Relaxed structures from a DFT study of N on O's site in HfO2 (P21/c)

They can include metastable forms and reference structures, such as a clean host or a free molecule. Learned potentials proposed many of the starting structures, and made any amorphous part.

A periodic cell (Hf48NO95, atomic moments summing to 0.7 μB), relaxed in r2SCAN:
144
Lattice="-4.249 10.3634 -5.2171 -4.249 -10.3634 -5.2171 -6.8419 0 10.4537" pbc="T T T"
Hf -7.591 0.213 -8.92
O -8.677 -1.322 -7.704
O -6.86 -4.307 -7.019
N -6.836 0.88 -6.99
Hf -10.256 -0.209 -6.739
Hf -8.035 -2.802 -6.299
Hf -8.082 2.415 -6.281
O -6.318 -1.703 -6.023
O -6.326 3.452 -6.029
O -4.487 -9.106 -5.335
O -4.491 -3.925 -5.333
O -4.466 1.247 -5.32
O -9.618 1.262 -5.321
O -4.494 6.432 -5.334
O -9.118 -1.25 -5.095
O -7.291 -3.453 -4.409
O -7.328 1.76 -4.368
O -7.296 6.911 -4.406
Hf -5.58 -7.556 -4.127
Hf -10.687 -2.368 -4.126
Hf -5.574 -2.369 -4.127
Hf -5.583 2.802 -4.132
Hf -5.576 7.991 -4.133
Hf -8.47 -4.96 -3.692
Hf -3.356 -4.964 -3.691
Hf -8.47 0.223 -3.682
Hf -3.349 0.219 -3.688
Hf -8.468 5.408 -3.681
Hf -3.356 5.398 -3.694
O -6.755 -6.045 -3.41
O -11.86 -0.861 -3.404
O -6.748 -0.86 -3.411
O -6.744 4.326 -3.417
O -4.955 -9.024 -2.721
O -10.037 -3.844 -2.719
O -4.925 -3.84 -2.722
O -10.041 1.338 -2.709
O -4.925 1.337 -2.719
O -4.921 6.525 -2.721
O -4.451 -6.5 -2.486
O -9.553 -1.332 -2.485
O -4.439 -1.33 -2.488
O -9.552 3.849 -2.476
O -4.441 3.848 -2.49
O -7.732 -4.307 -1.798
O -2.615 -4.314 -1.798
O -12.843 0.867 -1.778
O -7.733 0.861 -1.783
O -2.611 0.869 -1.799
O -7.727 6.052 -1.791
Hf -6.02 -5.385 -1.517
Hf -11.121 -0.216 -1.509
Hf -6.009 -0.214 -1.516
Hf -6.007 4.967 -1.52
Hf -8.902 -2.802 -1.076
Hf -3.787 -2.804 -1.081
Hf -8.899 2.374 -1.072
Hf -3.788 2.376 -1.082
Hf -8.898 7.56 -1.072
O -7.183 -6.902 -0.796
O -12.289 -1.733 -0.803
O -7.18 -1.723 -0.799
O -2.071 -1.72 -0.806
O -7.18 3.46 -0.801
O -2.069 3.459 -0.804
O -7.181 8.643 -0.799
O -10.462 -3.93 -0.109
O -5.357 -3.914 -0.111
O -10.467 1.257 -0.099
O -5.357 1.259 -0.111
O -10.465 6.438 -0.101
O -5.353 6.443 -0.114
O -9.981 -6.438 0.131
O -4.896 -6.413 0.139
O -9.98 -1.254 0.122
O -4.872 -1.252 0.123
O -9.982 3.926 0.134
O -4.872 3.929 0.121
O -8.163 -8.636 0.822
O -13.268 -3.471 0.816
O -8.157 -3.458 0.817
O -13.266 1.726 0.844
O -8.156 1.726 0.82
O -3.051 1.726 0.81
O -8.157 6.908 0.82
Hf -6.448 -7.552 1.104
Hf -11.546 -2.385 1.092
Hf -6.438 -2.372 1.094
Hf -11.545 2.81 1.107
Hf -6.438 2.81 1.093
Hf -9.331 -4.965 1.537
Hf -9.325 0.216 1.532
Hf -4.221 0.219 1.531
Hf -9.329 5.4 1.539
O -7.615 -6.05 1.821
O -12.704 -0.89 1.803
O -7.605 -0.862 1.809
O -2.5 -0.867 1.806
O -12.726 4.315 1.82
O -7.611 4.315 1.812
O -10.899 -3.857 2.509
O -5.789 -3.845 2.505
O -10.899 1.327 2.514
O -5.789 1.337 2.502
O -10.9 6.514 2.509
O -10.415 -6.518 2.745
O -10.374 -1.359 2.725
O -5.302 -1.334 2.735
O -10.415 3.843 2.742
O -5.301 3.849 2.733
O -10.413 9.027 2.74
O -8.586 -4.321 3.431
O -8.591 0.864 3.431
O -3.484 0.867 3.426
O -8.589 6.045 3.428
Hf -11.987 -5.398 3.714
Hf -6.867 -5.4 3.712
Hf -11.925 -0.249 3.715
Hf -6.869 -0.216 3.707
Hf -11.986 4.962 3.712
Hf -6.869 4.964 3.704
Hf -4.652 2.376 4.143
Hf -9.764 7.551 4.148
Hf -9.765 -7.985 4.153
Hf -9.752 -2.821 4.15
Hf -9.759 2.373 4.157
O -8.043 -6.908 4.433
O -8.037 -1.728 4.425
O -8.041 3.459 4.427
O -6.219 1.256 5.115
O -5.732 -1.254 5.349
O -10.852 9.092 5.343
O -10.849 -6.438 5.356
O -10.83 -1.272 5.359
O -10.854 3.923 5.351
O -9.016 -3.464 6.043
O -9.011 1.723 6.047
Hf -7.3 -2.374 6.319
Hf -7.3 2.809 6.32
Hf -5.083 0.217 6.757
O -8.473 -0.868 7.037
O -8.479 4.311 7.04
O -6.648 1.336 7.728
Hf -7.733 -0.218 8.929

A periodic cell (Hf48NO95, charge +2, atomic moments summing to 0.8 μB), relaxed in r2SCAN:
144
Lattice="-4.249 10.3634 -5.2171 -4.249 -10.3634 -5.2171 -6.8419 0 10.4537" pbc="T T T"
Hf -7.745 0.028 -8.935
O -9.128 1.299 -7.897
O -8.679 -1.322 -7.697
N -6.522 1.314 -7.332
O -6.86 -4.286 -7.023
Hf -10.299 -0.215 -6.706
Hf -8.036 -2.807 -6.277
Hf -8.129 2.449 -6.276
O -6.358 -1.599 -6.015
O -6.363 3.5 -6.006
O -4.494 -3.925 -5.336
O -4.468 1.238 -5.341
O -9.635 1.269 -5.31
O -4.501 6.428 -5.328
O -9.132 -1.252 -5.091
O -7.24 1.609 -4.551
O -7.274 -3.46 -4.432
O -7.321 6.873 -4.416
Hf -5.566 -7.54 -4.116
Hf -10.696 -2.363 -4.108
Hf -5.573 -2.354 -4.128
Hf -5.58 2.797 -4.146
Hf -5.642 7.933 -4.139
Hf -8.473 -4.955 -3.695
Hf -3.342 -4.955 -3.691
Hf -8.469 0.21 -3.686
Hf -3.351 0.22 -3.689
Hf -8.492 5.384 -3.66
Hf -3.371 5.393 -3.695
O -6.756 -6.057 -3.412
O -11.875 -0.854 -3.377
O -6.77 -0.897 -3.377
O -6.784 4.258 -3.39
O -10.037 -3.84 -2.716
O -4.929 -3.831 -2.725
O -10.037 1.332 -2.7
O -4.91 1.34 -2.727
O -4.934 6.523 -2.715
O -4.467 -6.492 -2.491
O -9.56 -1.323 -2.476
O -4.441 -1.321 -2.494
O -9.58 3.841 -2.457
O -4.438 3.854 -2.488
O -7.731 -4.288 -1.811
O -2.621 -4.306 -1.806
O -7.698 0.913 -1.835
O -2.585 0.886 -1.806
O -7.722 6.056 -1.8
O -12.875 0.884 -1.705
Hf -6.041 -5.373 -1.517
Hf -11.133 -0.199 -1.494
Hf -6.006 -0.214 -1.515
Hf -6.009 4.957 -1.514
Hf -8.902 -2.785 -1.073
Hf -3.815 -2.809 -1.095
Hf -8.891 2.371 -1.072
Hf -3.777 2.38 -1.083
Hf -8.91 7.543 -1.071
O -7.194 -6.884 -0.772
O -12.316 -1.707 -0.774
O -7.193 -1.696 -0.774
O -2.095 -1.726 -0.809
O -7.189 3.474 -0.779
O -2.034 3.454 -0.792
O -7.198 8.643 -0.781
O -12.351 3.364 -0.651
O -10.475 -3.901 -0.104
O -5.373 -3.929 -0.105
O -10.487 1.276 -0.077
O -5.328 1.263 -0.11
O -10.472 6.426 -0.093
O -5.352 6.442 -0.105
O -9.981 -6.418 0.122
O -4.887 -6.44 0.142
O -4.868 -1.259 0.123
O -9.995 -1.243 0.131
O -4.859 3.924 0.12
O -9.983 3.929 0.152
O -8.173 -8.644 0.839
O -13.284 -3.455 0.823
O -8.15 -3.469 0.818
O -8.136 1.709 0.802
O -2.99 1.693 0.799
O -8.156 6.912 0.823
Hf -6.47 -7.564 1.121
Hf -11.565 -2.378 1.088
Hf -6.429 -2.382 1.102
Hf -6.426 2.813 1.096
Hf -11.442 2.847 1.192
Hf -9.331 -4.944 1.526
Hf -9.282 0.21 1.529
Hf -4.213 0.217 1.525
Hf -9.308 5.419 1.547
O -7.594 -0.884 1.828
O -2.486 -0.876 1.82
O -12.772 -0.841 1.831
O -13.321 1.766 1.797
O -7.608 4.311 1.82
O -12.689 4.351 1.823
O -7.661 -6.096 1.883
O -5.815 -3.875 2.524
O -10.897 -3.843 2.502
O -10.794 1.336 2.514
O -5.774 1.332 2.498
O -10.889 6.521 2.518
O -10.44 -6.499 2.707
O -10.415 -1.342 2.732
O -5.281 -1.35 2.735
O -5.293 3.853 2.73
O -10.419 9.034 2.75
O -10.398 3.852 2.755
O -8.554 0.856 3.44
O -3.476 0.882 3.425
O -8.575 6.057 3.43
O -8.61 -4.355 3.457
Hf -12.008 -5.367 3.706
Hf -6.902 -5.429 3.745
Hf -11.871 -0.242 3.703
Hf -6.848 -0.224 3.714
Hf -11.998 4.979 3.719
Hf -6.852 4.976 3.701
Hf -9.832 -7.907 4.026
Hf -4.659 2.383 4.147
Hf -9.761 7.536 4.142
Hf -9.745 -2.823 4.159
Hf -9.73 2.362 4.158
O -8.033 -1.737 4.425
O -8.038 3.47 4.42
O -6.214 1.261 5.114
O -11.134 -9.118 5.152
O -10.906 9.057 5.333
O -10.814 -6.457 5.351
O -10.826 -1.271 5.354
O -5.732 -1.255 5.358
O -10.867 3.911 5.352
O -9.021 -3.455 6.044
O -9.015 1.721 6.038
Hf -7.297 -2.38 6.319
Hf -7.318 2.822 6.289
Hf -5.093 0.209 6.766
O -8.474 -0.872 7.046
O -8.493 4.321 7.038
O -6.669 1.351 7.709
Hf -7.75 -0.237 8.907

A periodic cell (Hf48NO95, charge +5), relaxed in r2SCAN:
144
Lattice="-4.249 10.3634 -5.2171 -4.249 -10.3634 -5.2171 -6.8419 0 10.4537" pbc="T T T"
Hf -7.748 -0.04 -8.953
O -9 1.231 -7.794
O -8.68 -1.38 -7.735
N -6.232 1.757 -7.402
O -6.889 -4.307 -7.039
Hf -10.331 -0.27 -6.731
O -6.231 2.842 -6.722
Hf -8.041 -2.823 -6.28
Hf -8.445 2.431 -6.146
O -6.268 -6.911 -5.999
O -6.356 -1.604 -6.022
O -4.457 6.445 -5.355
O -4.501 -3.934 -5.33
O -9.762 1.233 -5.258
O -4.506 1.212 -5.312
O -4.278 3.895 -5.198
O -9.126 -1.249 -5.115
O -7.276 1.661 -4.662
O -7.279 -3.457 -4.431
O -7.33 6.871 -4.414
Hf -5.647 7.909 -4.159
Hf -5.564 -7.528 -4.129
Hf -10.692 -2.354 -4.113
Hf -5.575 -2.378 -4.118
Hf -5.544 2.699 -4.044
Hf -8.489 -4.958 -3.705
Hf -3.334 -4.979 -3.703
Hf -8.477 0.18 -3.666
Hf -3.33 0.199 -3.669
Hf -3.385 5.398 -3.708
Hf -8.494 5.389 -3.649
O -6.79 4.209 -3.503
O -6.753 -6.041 -3.425
O -6.756 -0.876 -3.399
O -11.875 -0.848 -3.376
O -10.044 -3.825 -2.715
O -4.904 -3.85 -2.715
O -10.033 1.339 -2.683
O -4.902 1.324 -2.695
O -4.953 6.485 -2.744
O -4.485 -6.541 -2.469
O -9.546 -1.301 -2.487
O -4.443 -1.336 -2.493
O -4.434 3.823 -2.515
O -9.598 3.851 -2.466
O -7.661 0.937 -1.879
O -7.75 -4.281 -1.814
O -2.584 0.871 -1.794
O -7.723 6.032 -1.816
O -2.645 -4.487 -1.718
O -12.879 0.893 -1.702
Hf -6.083 -5.347 -1.533
Hf -11.137 -0.174 -1.5
Hf -5.998 -0.237 -1.505
Hf -5.999 4.957 -1.534
Hf -8.918 -2.772 -1.068
Hf -3.815 -2.835 -1.088
Hf -8.861 2.378 -1.105
Hf -3.758 2.374 -1.054
Hf -8.92 7.548 -1.085
O -2.077 -1.782 -0.852
O -7.175 -6.916 -0.776
O -7.203 -1.692 -0.784
O -7.163 3.465 -0.814
O -7.2 8.616 -0.795
O -12.319 -1.667 -0.739
O -12.321 3.372 -0.695
O -10.504 -3.875 -0.094
O -5.38 -3.945 -0.099
O -5.31 1.248 -0.099
O -10.482 1.308 -0.071
O -10.472 6.444 -0.09
O -5.356 6.429 -0.121
O -9.997 -6.403 0.108
O -4.861 -1.286 0.114
O -10 -1.22 0.133
O -4.848 3.918 0.105
O -9.924 3.968 0.112
O -4.932 -6.449 0.167
O -8.168 -3.456 0.814
O -8.141 1.718 0.787
O -2.96 1.679 0.812
O -8.147 6.934 0.809
O -8.233 -8.618 0.861
O -13.302 -3.401 0.86
Hf -11.566 -2.363 1.101
Hf -6.442 -2.381 1.095
Hf -6.418 2.808 1.085
Hf -11.335 2.921 1.083
Hf -6.564 -7.554 1.183
Hf -9.365 -4.923 1.521
Hf -9.281 0.217 1.524
Hf -4.222 0.205 1.521
Hf -9.246 5.439 1.529
O -12.598 4.436 1.721
O -7.607 -0.866 1.814
O -2.481 -0.886 1.801
O -13.37 1.906 1.802
O -7.58 4.326 1.804
O -7.693 -6.058 1.878
O -12.766 -0.728 1.89
O -5.821 -3.865 2.524
O -10.919 -3.829 2.51
O -5.779 1.334 2.495
O -10.881 1.37 2.539
O -10.876 6.535 2.516
O -10.466 -6.489 2.695
O -10.416 -1.34 2.747
O -5.296 -1.342 2.725
O -10.338 3.871 2.717
O -5.286 3.854 2.725
O -10.414 9.031 2.738
O -8.602 0.866 3.43
O -3.474 0.873 3.419
O -8.569 6.076 3.428
O -8.623 -4.346 3.461
Hf -11.881 5.113 3.586
Hf -12.018 -5.355 3.694
Hf -6.899 -5.383 3.722
Hf -6.857 -0.212 3.705
Hf -6.845 4.983 3.701
Hf -11.826 -0.295 3.77
Hf -9.829 -7.894 4.01
Hf -4.67 2.38 4.136
Hf -9.722 7.573 4.146
Hf -9.743 -2.835 4.172
Hf -9.733 2.376 4.16
O -8.044 -1.727 4.425
O -8.072 3.494 4.421
O -6.248 1.27 5.106
O -11.1 -9.101 5.197
O -5.731 -1.244 5.338
O -10.917 9.064 5.309
O -10.794 -6.457 5.358
O -10.821 -1.284 5.356
O -9.064 1.756 6.044
O -9.041 -3.429 6.087
Hf -7.295 -2.36 6.291
Hf -7.324 2.824 6.285
Hf -5.109 0.201 6.768
O -8.454 -0.847 7.033
O -8.525 4.325 7.016
O -6.682 1.354 7.721
Hf -7.746 -0.237 8.901

A periodic cell (Hf48NO95, charge +4, atomic moments summing to 0.8 μB), relaxed in r2SCAN:
144
Lattice="-4.249 10.3634 -5.2171 -4.249 -10.3634 -5.2171 -6.8419 0 10.4537" pbc="T T T"
Hf -7.742 0.019 -8.934
O -9.076 1.267 -7.835
O -8.676 -1.339 -7.718
N -6.403 1.769 -7.251
O -6.886 -4.293 -7.032
Hf -10.331 -0.25 -6.72
O -6.201 2.956 -6.567
Hf -8.04 -2.805 -6.28
Hf -8.367 2.428 -6.196
O -6.274 -6.906 -6.008
O -6.357 -1.585 -6.019
O -4.472 6.451 -5.352
O -4.503 -3.922 -5.332
O -9.726 1.242 -5.273
O -4.487 1.221 -5.313
O -4.213 3.917 -5.167
O -9.134 -1.248 -5.103
O -7.289 1.665 -4.591
O -7.28 -3.445 -4.431
O -7.331 6.896 -4.408
Hf -5.642 7.934 -4.154
Hf -5.569 -7.523 -4.126
Hf -10.698 -2.355 -4.11
Hf -5.576 -2.361 -4.121
Hf -5.554 2.712 -4.082
Hf -3.336 -4.97 -3.7
Hf -8.487 -4.949 -3.705
Hf -8.479 0.195 -3.665
Hf -3.331 0.209 -3.672
Hf -8.491 5.394 -3.663
Hf -3.39 5.404 -3.709
O -6.772 4.243 -3.514
O -6.756 -6.034 -3.427
O -6.76 -0.873 -3.391
O -11.878 -0.846 -3.376
O -10.045 -3.824 -2.716
O -4.909 -3.834 -2.716
O -10.042 1.343 -2.687
O -4.91 1.337 -2.709
O -4.948 6.513 -2.738
O -4.487 -6.521 -2.481
O -9.558 -1.304 -2.477
O -4.439 -1.325 -2.495
O -4.441 3.836 -2.509
O -9.591 3.853 -2.472
O -7.748 -4.278 -1.813
O -7.687 0.92 -1.847
O -2.589 0.877 -1.791
O -7.724 6.037 -1.818
O -2.651 -4.462 -1.719
O -12.884 0.893 -1.704
Hf -6.072 -5.347 -1.532
Hf -11.138 -0.173 -1.494
Hf -6.005 -0.227 -1.505
Hf -6.001 4.964 -1.537
Hf -8.916 -2.77 -1.067
Hf -3.812 -2.822 -1.088
Hf -8.879 2.383 -1.091
Hf -3.766 2.384 -1.063
Hf -8.92 7.545 -1.084
O -7.181 -6.899 -0.776
O -2.072 -1.766 -0.848
O -7.199 -1.695 -0.779
O -7.169 3.469 -0.818
O -7.201 8.622 -0.794
O -12.322 -1.668 -0.741
O -12.332 3.365 -0.68
O -10.501 -3.873 -0.093
O -5.377 -3.939 -0.1
O -10.488 1.302 -0.072
O -5.319 1.258 -0.105
O -10.477 6.442 -0.088
O -5.356 6.437 -0.12
O -9.995 -6.399 0.111
O -4.905 -6.449 0.143
O -4.863 -1.273 0.115
O -10.001 -1.22 0.14
O -4.854 3.928 0.106
O -9.949 3.956 0.122
O -8.165 -3.456 0.819
O -8.141 1.729 0.795
O -2.978 1.697 0.812
O -8.153 6.927 0.81
O -8.215 -8.619 0.855
O -13.303 -3.402 0.858
Hf -11.568 -2.353 1.103
Hf -6.44 -2.376 1.101
Hf -6.422 2.817 1.085
Hf -11.387 2.891 1.138
Hf -6.535 -7.551 1.161
Hf -9.358 -4.924 1.525
Hf -9.283 0.231 1.53
Hf -4.223 0.215 1.522
Hf -9.271 5.431 1.528
O -12.609 4.455 1.723
O -7.601 -0.868 1.824
O -2.482 -0.87 1.803
O -7.589 4.33 1.805
O -7.687 -6.069 1.882
O -12.77 -0.724 1.89
O -13.332 1.909 1.869
O -5.821 -3.865 2.526
O -10.914 -3.824 2.508
O -5.779 1.341 2.495
O -10.826 1.355 2.525
O -10.891 6.524 2.524
O -10.464 -6.483 2.696
O -5.287 -1.341 2.727
O -10.351 3.867 2.724
O -5.291 3.861 2.724
O -10.417 9.033 2.745
O -10.422 -1.335 2.75
O -8.573 0.865 3.444
O -3.485 0.877 3.425
O -8.576 6.079 3.428
O -8.624 -4.349 3.469
Hf -11.909 5.074 3.61
Hf -6.902 -5.401 3.736
Hf -12.021 -5.348 3.696
Hf -6.851 -0.213 3.71
Hf -6.852 4.99 3.699
Hf -11.833 -0.258 3.754
Hf -9.83 -7.886 4.012
Hf -4.67 2.389 4.139
Hf -9.744 -2.826 4.171
Hf -9.732 2.371 4.15
Hf -9.735 7.569 4.15
O -8.038 -1.73 4.428
O -8.065 3.493 4.417
O -6.236 1.274 5.111
O -11.106 -9.088 5.186
O -5.731 -1.245 5.346
O -10.908 9.091 5.328
O -10.803 -6.445 5.354
O -10.825 -1.268 5.351
O -9.053 1.757 6.045
O -9.051 -3.411 6.09
Hf -7.298 -2.362 6.303
Hf -7.327 2.832 6.285
Hf -5.105 0.21 6.768
O -8.453 -0.84 7.036
O -8.521 4.337 7.017
O -6.682 1.359 7.717
Hf -7.741 -0.224 8.907

A periodic cell (Hf24NO47, charge +1), relaxed in r2SCAN:
72
Lattice="5.9776 -5.1817 -5.2301 5.9776 5.1817 -5.2301 3.3847 0 10.4407" pbc="T T T"
O 8.537 0.924 -7.059
Hf 10.23 -0.214 -6.749
Hf 7.297 -2.787 -6.325
Hf 7.314 2.384 -6.337
O 9.009 -1.715 -6.057
O 10.763 1.326 -5.326
O 11.288 -1.316 -5.164
O 6.199 3.923 -5.175
O 6.219 -1.25 -5.14
O 7.988 -3.452 -4.375
O 7.989 1.794 -4.389
Hf 9.733 -2.397 -4.15
Hf 9.712 2.836 -4.088
Hf 12.007 0.153 -3.866
Hf 6.863 0.225 -3.719
O 8.592 -0.842 -3.477
O 10.407 1.328 -2.773
O 5.488 -3.844 -2.72
O 5.285 1.355 -2.738
O 10.921 -1.335 -2.568
O 5.754 -1.299 -2.532
O 5.834 3.868 -2.52
O 12.762 0.938 -1.984
O 7.587 0.819 -1.82
O 2.488 0.884 -1.806
Hf 9.345 -0.201 -1.593
Hf 14.417 -0.205 -1.624
Hf 4.188 -0.191 -1.533
Hf 6.349 -2.69 -1.082
Hf 6.445 2.351 -1.108
O 8.191 -1.752 -0.876
O 8.222 3.316 -0.873
O 3.006 -1.651 -0.741
N 7.366 -4.505 -0.567
O 10.024 1.249 -0.152
O 4.847 1.232 -0.106
O 5.355 -1.273 0.13
O 10.515 -1.233 0.072
O 7.356 -3.559 0.635
O 12.347 1.702 0.735
O 7.17 1.691 0.791
Hf 9.02 -2.305 1.046
Hf 8.904 2.755 1.053
Hf 0.813 0.143 1.385
Hf 5.981 0.21 1.536
Hf 11.172 0.241 1.497
O 7.726 4.265 1.748
O 7.702 -0.938 1.777
O 12.888 -0.845 1.793
O 2.539 -0.731 1.945
O 9.562 -3.813 2.455
O 4.393 1.327 2.525
O 9.576 1.317 2.461
O 4.897 -1.335 2.732
O 10.073 -1.31 2.691
O 10.037 3.848 2.696
O 6.764 0.877 3.381
Hf 8.473 -0.215 3.66
Hf 3.334 -0.215 3.841
Hf 5.591 -2.825 4.072
Hf 5.593 2.384 4.091
O 7.29 -1.697 4.405
O 7.281 3.493 4.387
O 9.088 -3.93 5.044
O 4.056 1.29 5.118
O 9.121 1.261 5.065
O 4.484 -1.238 5.33
O 6.335 1.726 6.007
Hf 8.042 -2.353 6.266
Hf 8.022 2.796 6.277
Hf 5.147 0.223 6.741
O 6.839 -0.889 7.026

A periodic cell (Hf24NO47, charge +3, atomic moments summing to 1.5 μB), relaxed in r2SCAN:
72
Lattice="5.9776 -5.1817 -5.2301 5.9776 5.1817 -5.2301 3.3847 0 10.4407" pbc="T T T"
O 8.471 0.898 -7.045
Hf 10.138 -0.255 -6.763
Hf 7.27 -2.78 -6.283
Hf 7.286 2.383 -6.326
O 8.997 -1.731 -6.024
O 10.686 1.271 -5.299
O 6.187 3.939 -5.151
O 6.217 -1.239 -5.084
O 11.325 -1.232 -5.149
O 8.015 -3.465 -4.398
O 7.954 1.811 -4.343
Hf 9.75 -2.363 -4.157
Hf 9.624 2.888 -4.071
Hf 6.848 0.218 -3.684
Hf 11.977 0.208 -3.726
O 8.606 -0.803 -3.451
O 5.295 1.359 -2.711
O 10.389 1.365 -2.722
O 5.441 -3.872 -2.636
O 5.734 -1.311 -2.457
O 10.916 -1.305 -2.526
O 5.795 3.881 -2.525
O 12.732 0.923 -1.886
N 8.129 -3.309 -1.783
O 2.463 0.902 -1.797
O 7.589 0.788 -1.722
Hf 14.41 -0.209 -1.564
Hf 9.415 -0.073 -1.621
Hf 4.166 -0.127 -1.517
O 8.289 -2.173 -1.207
Hf 6.444 2.41 -1.088
Hf 6.051 -2.726 -0.966
O 8.143 3.576 -0.814
O 3.008 -1.668 -0.739
O 4.873 1.294 -0.104
O 10.013 1.306 -0.134
O 10.285 -1.243 0.066
O 5.29 -1.22 0.154
O 7.155 -3.469 0.638
O 12.33 1.708 0.793
O 7.19 1.773 0.793
Hf 8.905 2.834 1.08
Hf 8.925 -2.433 1.164
Hf 0.795 0.17 1.4
Hf 11.095 0.233 1.505
Hf 6.04 0.278 1.517
O 7.706 -0.902 1.709
O 12.806 -0.875 1.802
O 7.718 4.343 1.784
O 2.537 -0.726 1.943
O 9.525 -3.833 2.513
O 9.54 1.338 2.47
O 4.456 1.353 2.514
O 4.917 -1.32 2.741
O 10.02 -1.332 2.719
O 10.019 3.856 2.713
O 6.756 0.885 3.395
Hf 8.475 -0.184 3.684
Hf 3.518 -0.24 3.751
Hf 5.583 2.396 4.132
Hf 5.624 -2.788 4.153
O 7.31 -1.686 4.432
O 7.25 3.5 4.422
O 9.073 -3.915 5.105
O 9.103 1.269 5.087
O 4.005 1.249 5.15
O 4.528 -1.247 5.338
O 6.298 1.74 6.02
Hf 8.028 -2.339 6.306
Hf 8.01 2.797 6.303
Hf 5.149 0.221 6.766
O 6.844 -0.857 7.048

A periodic cell (Hf24NO47, charge +5), relaxed in r2SCAN:
72
Lattice="5.9776 -5.1817 -5.2301 5.9776 5.1817 -5.2301 3.3847 0 10.4407" pbc="T T T"
O 8.537 0.921 -7.072
Hf 10.161 -0.283 -6.754
Hf 7.3 2.364 -6.326
Hf 7.299 -2.809 -6.244
O 9 -1.743 -5.987
O 10.861 1.267 -5.273
O 11.32 -1.288 -5.157
O 6.148 3.882 -5.169
O 6.232 -1.255 -5.094
O 7.992 1.75 -4.391
O 7.992 -3.499 -4.342
Hf 9.694 -2.412 -4.114
Hf 9.682 2.798 -4.14
Hf 11.929 0.08 -3.721
Hf 6.852 0.21 -3.699
O 8.594 -0.827 -3.41
O 5.491 -3.893 -2.656
O 5.263 1.347 -2.722
O 10.384 1.297 -2.723
O 5.731 -1.295 -2.524
O 10.924 -1.315 -2.545
O 5.789 3.856 -2.54
O 12.815 1.015 -2.055
O 2.485 0.861 -1.757
O 7.553 0.747 -1.715
Hf 14.421 -0.21 -1.601
Hf 9.383 -0.068 -1.608
Hf 4.19 -0.138 -1.498
O 8.199 -2.541 -1.432
Hf 6.096 -2.66 -1.126
Hf 6.42 2.383 -1.093
N 8.365 -3.754 -0.787
O 3.05 -1.717 -0.77
O 8.159 3.485 -0.847
O 4.865 1.267 -0.083
O 10.043 1.329 -0.141
O 5.355 -1.247 0.099
O 10.26 -1.221 0.061
O 7.475 -3.627 0.332
O 12.39 1.657 0.721
O 7.2 1.733 0.788
Hf 8.908 2.797 1.053
Hf 9.065 -2.273 1.326
Hf 0.796 0.094 1.377
Hf 6.026 0.266 1.499
Hf 11.152 0.271 1.506
O 7.692 -0.95 1.743
O 12.794 -0.922 1.826
O 7.711 4.301 1.764
O 2.549 -0.822 1.887
O 9.586 -3.837 2.507
O 4.431 1.289 2.527
O 9.568 1.325 2.472
O 4.961 -1.41 2.661
O 10.017 3.842 2.706
O 10.073 -1.296 2.774
O 6.763 0.897 3.372
Hf 3.522 -0.4 3.64
Hf 8.474 -0.159 3.717
Hf 5.663 -2.817 4.113
Hf 5.612 2.407 4.066
O 7.315 -1.671 4.433
O 7.209 3.531 4.413
O 3.721 1.376 5.034
O 9.085 -3.952 5.089
O 9.079 1.263 5.098
O 4.538 -1.188 5.301
O 6.111 1.727 5.96
Hf 8.06 -2.364 6.263
Hf 7.963 2.77 6.293
Hf 5.197 0.12 6.847
O 6.855 -0.905 7.064

A periodic cell (Hf24NO47, charge +4, atomic moments summing to 0.8 μB), relaxed in r2SCAN:
72
Lattice="5.9776 -5.1817 -5.2301 5.9776 5.1817 -5.2301 3.3847 0 10.4407" pbc="T T T"
O 8.571 0.95 -7.062
Hf 10.19 -0.233 -6.725
Hf 7.294 -2.808 -6.291
Hf 7.321 2.369 -6.299
O 8.978 -1.704 -5.974
O 10.878 1.321 -5.236
O 6.224 -1.276 -5.099
O 11.277 -1.295 -5.119
O 6.229 3.901 -5.132
O 8.045 1.714 -4.406
O 8.039 -3.529 -4.344
Hf 9.698 -2.394 -4.13
Hf 9.74 2.773 -4.107
Hf 6.858 0.224 -3.708
Hf 11.867 0.047 -3.623
O 8.539 -0.907 -3.348
O 5.275 1.323 -2.722
O 10.367 1.259 -2.667
O 5.551 -3.882 -2.639
O 10.858 -1.359 -2.479
O 5.734 -1.305 -2.51
O 5.808 3.833 -2.505
O 12.848 1.036 -2.083
O 2.48 0.893 -1.826
O 7.605 0.918 -1.802
Hf 14.455 -0.209 -1.581
Hf 4.142 -0.194 -1.532
Hf 9.272 -0.207 -1.498
Hf 6.273 -2.617 -1.082
Hf 6.311 2.329 -1.111
O 8.11 -1.897 -0.755
O 3.027 -1.678 -0.708
O 7.903 3.916 -0.698
O 4.866 1.244 -0.12
O 9.99 1.273 -0.1
O 7.297 -4.365 0.073
O 5.378 -1.255 0.105
O 10.48 -1.24 0.115
O 12.402 1.602 0.702
O 7.266 1.718 0.684
Hf 9.095 -2.341 1.088
Hf 8.95 2.775 1.171
Hf 0.871 0.098 1.44
Hf 6.136 0.236 1.458
Hf 11.175 0.229 1.535
O 7.751 -0.984 1.775
O 12.844 -0.907 1.882
O 7.634 4.141 1.919
O 2.628 -0.85 1.964
O 9.555 -3.854 2.429
O 4.513 1.298 2.465
O 9.592 1.328 2.504
O 5.053 -1.416 2.67
O 10.077 -1.336 2.725
O 10.039 3.858 2.715
O 6.817 0.897 3.336
Hf 3.74 -0.206 3.61
Hf 8.491 -0.241 3.71
Hf 5.628 -2.873 4.13
Hf 5.673 2.388 4.13
N 1.661 0.068 4.263
O 7.276 -1.676 4.467
O 7.257 3.577 4.497
O 9.126 -3.947 5.092
O 9.132 1.248 5.094
O 4.092 1.266 5.063
O 4.451 -1.299 5.289
O 6.36 1.685 5.995
Hf 8.055 -2.384 6.283
Hf 8.028 2.8 6.314
Hf 5.171 0.199 6.732
O 6.806 -0.954 7.065
